NbIr2Ni (Cmcm)

This crystal was derived from NbIr2Co (Cmcm) by replacing Co by Ni.

How was it computed?
PBEsol: plane-wave DFT (VASP), gave the structure
MACE-MPA-0: machine-learned potential, relaxed for itself

Computing times, on virtual CPUs of a shared Intel Xeon server
Method | k-points | One run
PBEsol (VASP) | 8×8×9 | 2.6 min on 2 CPUs
r2SCAN (VASP) | 8×8×9 | 3.2 min on 6 CPUs
MACE-MPA-0 | n/a | under 1 s on 1 CPU
One run is the wall time to compute the 8-atom cell from scratch, at fixed geometry with those k-points, plus any analysis of its bands, orbitals and charges, which differs between methods.

The properties listed below are for a state with no moment on Ni. The density of states is a broadened average over interpolated bands, and can be 20% or more from the value at the Fermi level itself.

What does the calculation predict?
Property | Method and value
Formation energy (eV/atom) | PBEsol gives −0.499, MACE-MPA-0 gives −0.469
Volume per atom (Å³) | PBEsol gives 13.84, MACE-MPA-0 gives 14.25
Bulk modulus (GPa) | MACE-MPA-0 gives 306
Density of states at E_F (states/eV per atom) | PBEsol gives 0.86

It has no band gap in PBEsol, and the states at the Fermi level are mainly Ir d and Ni d.

What is known of its stability?
At 0 K, MACE-MPA-0 finds no imaginary vibration in a supercell of 64 atoms.

Where are the atoms?
The crystal is orthorhombic (Cmcm). Its primitive cell in JSON:
{"lattice_angstrom": [[2.7366, -4.6586, 0.0], [2.7366, 4.6586, 0.0], [0.0, 0.0, 4.3419]], "species": ["Ni", "Ni", "Nb", "Nb", "Ir", "Ir", "Ir", "Ir"], "fractional": [[0.3365, 0.6635, 0.75], [0.6635, 0.3365, 0.25], [0.8347, 0.1653, 0.75], [0.1653, 0.8347, 0.25], [0.8262, 0.6552, 0.75], [0.1738, 0.3448, 0.25], [0.6552, 0.8262, 0.25], [0.3448, 0.1738, 0.75]]}